Relaxed structures: ScGe2SbTe5

Hydrostatic pressure was applied to ScGe2SbTe5. The atoms and the lattice relaxed at each pressure.

ScGe2SbTe5 (P3m1), at 4 GPa, relaxed in rev-vdW-DF2 (VASP):
{"group": "P3m1", "cell": {"a": 4.109, "c": 16.633}, "sites": [["Ge", "1b", "1/3", "2/3", 0.898], ["Ge", "1c", "2/3", "1/3", 0.1035], ["Sb", "1a", 0, 0, 0.3262], ["Sc", "1a", 0, 0, 0.6802], ["Te", "1a", 0, 0, 0.9934], ["Te", "1b", "1/3", "2/3", 0.198], ["Te", "1b", "1/3", "2/3", 0.5855], ["Te", "1c", "2/3", "1/3", 0.4296], ["Te", "1c", "2/3", "1/3", 0.7856]]}

ScGe2SbTe5 (P3m1), at 6 GPa, relaxed in rev-vdW-DF2 (VASP):
{"group": "P3m1", "cell": {"a": 4.063, "c": 16.499}, "sites": [["Ge", "1b", "1/3", "2/3", 0.8976], ["Ge", "1c", "2/3", "1/3", 0.1032], ["Sb", "1a", 0, 0, 0.3266], ["Sc", "1a", 0, 0, 0.6799], ["Te", "1a", 0, 0, 0.9936], ["Te", "1b", "1/3", "2/3", 0.1983], ["Te", "1b", "1/3", "2/3", 0.584], ["Te", "1c", "2/3", "1/3", 0.4313], ["Te", "1c", "2/3", "1/3", 0.7856]]}
